Relaxed structures: Mg6Ir2Ag

Films of Mg6Ir2Ag were cut with (0001) or (10-10) faces. Each has the bulk's composition, and bare surfaces. Indices refer to the conventional cell of the ordered crystal (P-3m1). The in-plane lattice was held at the bulk's, and all atoms relaxed.

The (0001) surface of Mg6Ir2Ag (P-3m1), 8.5 Å film, relaxed in r2SCAN:
9
Lattice="4.5579 0 0 -2.2789 3.9472 0 0 0 20.3779" pbc="T T F"
Mg 0 2.631 6.624
Mg 0 0 7.585
Ir 2.279 1.316 8.136
Mg 0 2.631 9.419
Ag 0 0 10.189
Mg 2.279 1.316 10.959
Ir 0 2.631 12.242
Mg 0 0 12.793
Mg 2.279 1.316 13.754

The (0001) surface of Mg6Ir2Ag (P-3m1), 8.5 Å film, relaxed in PBEsol:
9
Lattice="4.5468 0 0 -2.2734 3.9376 0 0 0 20.3779" pbc="T T F"
Mg 0 2.625 6.626
Mg 0 0 7.587
Ir 2.273 1.313 8.152
Mg 0 2.625 9.42
Ag 0 0 10.189
Mg 2.273 1.313 10.958
Ir 0 2.625 12.226
Mg 0 0 12.791
Mg 2.273 1.313 13.752

The (10-10) surface of Mg6Ir2Ag (P-3m1), 7.9 Å film, relaxed in r2SCAN:
18
Lattice="4.5579 0 0 0 8.4932 0 0 0 19.5627" pbc="T T F"
Mg 0 7.79 6.544
Mg 0 4.493 6.582
Ir 0 1.95 7.04
Ag 2.279 0.248 7.572
Mg 2.279 6.065 7.609
Mg 2.279 2.815 7.834
Ir 0 6.28 8.872
Mg 0 0.764 9.321
Mg 0 3.542 9.309
Mg 2.279 7.73 10.242
Mg 2.279 4.951 10.254
Ir 2.279 2.213 10.691
Mg 0 5.678 11.729
Mg 0 2.428 11.953
Ag 0 8.245 11.991
Ir 2.279 6.543 12.523
Mg 2.279 0.703 13.019
Mg 2.279 4.001 12.981

The (10-10) surface of Mg6Ir2Ag (P-3m1), 7.9 Å film, relaxed in PBEsol:
18
Lattice="4.5468 0 0 0 8.4718 0 0 0 19.5627" pbc="T T F"
Mg 0 4.512 6.591
Mg 0 7.792 6.556
Ir 0 1.958 7.059
Ag 2.273 0.307 7.586
Mg 2.273 6.099 7.605
Mg 2.273 2.873 7.807
Ir 0 6.264 8.9
Mg 0 0.748 9.328
Mg 0 3.52 9.323
Mg 2.273 4.952 10.239
Mg 2.273 7.724 10.234
Ir 2.273 2.207 10.663
Mg 0 5.599 11.755
Mg 0 2.372 11.957
Ag 0 8.165 11.977
Ir 2.273 6.513 12.504
Mg 2.273 0.68 13.007
Mg 2.273 3.96 12.972
